Relaxed structures: Sc2Ga2SiO8

One point defect at a time was put into Sc2Ga2SiO8: O vacancy (next to 3 Ga and 1 Sc); Ga-on-Sc antisite; Li interstitial. The perfect cell has 39 atoms. Its lattice was held, and the atoms relaxed.

A neutral O vacancy (next to 3 Ga and 1 Sc) in Sc2Ga2SiO8 (C2/m), 39-atom cell, relaxed in PBEsol:
38
Lattice="5.783 4.4219 -0.0988 -5.783 4.4219 0.0988 0.5402 4.4219 8.0944" pbc="T T T"
O -1.167 4.347 0.043
Si -0.001 5.885 0.002
O -1.211 1.5 0.068
O -1.173 7.331 0.117
O -0.031 8.888 1.74
O 0.057 2.92 1.766
O -0.027 5.806 1.753
Sc 4.001 5.865 1.935
Sc -1.765 4.422 1.982
Sc -1.617 7.358 2.14
O 2.795 4.37 2.208
O -2.986 5.908 2.311
O 2.792 7.362 2.251
Ga 1.046 4.502 2.863
Ga -4.747 5.889 2.954
Ga 1.405 7.727 3.475
O 5.023 5.823 3.809
O -0.817 4.44 3.856
O -0.747 7.433 3.999
O 1.368 5.908 4.186
O -4.468 7.376 4.219
Ga 5.271 7.38 4.929
Ga -0.505 5.882 5.092
Ga -0.576 8.858 5.258
O 3.559 7.355 5.727
O -2.246 5.89 5.822
O -2.281 8.828 5.93
Sc 2.281 5.891 6.034
Sc -3.534 7.347 6.054
Sc 2.356 8.835 6.135
O 0.494 10.255 6.248
O 0.432 4.407 6.261
O 0.533 7.386 6.279
O 1.657 5.862 7.946
O 1.67 11.763 7.909
Si 6.284 8.81 7.972
O 1.71 8.86 7.992
Si 0.492 7.328 8.079

A neutral Ga-on-Sc antisite in Sc2Ga2SiO8 (C2/m), 39-atom cell, relaxed in PBEsol:
39
Lattice="5.783 4.4219 -0.0988 -5.783 4.4219 0.0988 0.5402 4.4219 8.0944" pbc="T T T"
Si 0 8.844 0.01
O -1.12 4.422 0.134
O -1.152 1.438 0.182
O -1.152 7.406 0.182
O 0.103 2.965 1.767
O 0.103 5.879 1.767
O 0.14 8.844 1.842
Sc 4.017 5.897 2.01
Sc -1.757 4.422 2.061
Sc -1.766 7.369 2.109
O 2.76 4.422 2.174
O 2.769 7.379 2.227
O -3.014 5.887 2.326
Ga 1.039 4.422 2.925
Ga 1.057 7.383 2.996
Ga -4.726 5.882 3.095
O 4.994 5.882 3.822
O -0.818 4.422 3.903
O -0.789 7.383 3.921
O 1.352 5.883 4.165
O -4.431 7.382 4.264
O 1.397 8.844 4.326
Ga 5.263 7.381 5.046
Ga -0.52 5.884 5.144
Ga -0.479 8.844 5.223
O 3.53 7.394 5.787
O -2.253 5.872 5.886
O -2.253 8.844 5.885
Sc 2.286 5.913 5.999
Ga 2.438 8.844 5.988
Sc -3.497 7.353 6.097
O 0.45 4.422 6.294
O 0.338 7.301 6.296
O 0.338 10.386 6.296
O 1.716 8.844 7.747
O 1.689 5.898 7.935
O 1.689 11.79 7.935
Si 0.531 7.343 8.061
Si 0.531 10.345 8.061

A neutral Li interstitial in Sc2Ga2SiO8 (C2/m), 39-atom cell, spin-polarized, relaxed in PBEsol:
40
Lattice="5.783 4.4219 -0.0988 -5.783 4.4219 0.0988 0.5402 4.4219 8.0944" pbc="T T T"
Si 0.066 2.872 0.007
Si -5.743 4.428 0.125
O -0.976 4.354 0.123
O -1.119 1.574 0.199
O -1.32 7.829 0.152
O 0.055 5.924 1.724
O 0.211 2.949 1.814
O 0.177 8.87 1.818
Sc -1.666 4.44 2.065
Sc 4.135 5.944 2.113
Sc -1.692 7.404 2.059
O 2.807 4.489 2.17
O 2.822 7.393 2.17
O -2.939 5.905 2.269
Ga 1.098 7.348 2.884
Ga 1.141 4.373 3.012
Ga -4.639 5.892 3.015
O -0.73 4.396 3.914
O 5.047 5.903 3.886
O -0.776 7.349 3.923
O 1.409 5.9 4.149
O 1.379 8.822 4.1
O -4.328 7.323 4.306
Ga -0.457 5.882 5.136
Ga 5.35 7.369 5.106
Ga -0.485 8.817 5.148
O 3.623 7.335 5.802
Sc 2.279 8.758 5.838
O -2.156 8.782 5.942
O -2.128 5.789 6.022
Sc 2.343 5.844 6.009
Sc -3.432 7.307 6.151
O 0.561 4.416 6.297
O 0.566 7.34 6.301
O 0.506 10.262 6.329
O 1.908 8.832 7.916
Li 3.776 9.228 7.859
O 1.735 5.853 7.972
O 1.634 11.696 7.981
Si 0.76 10.122 8.08
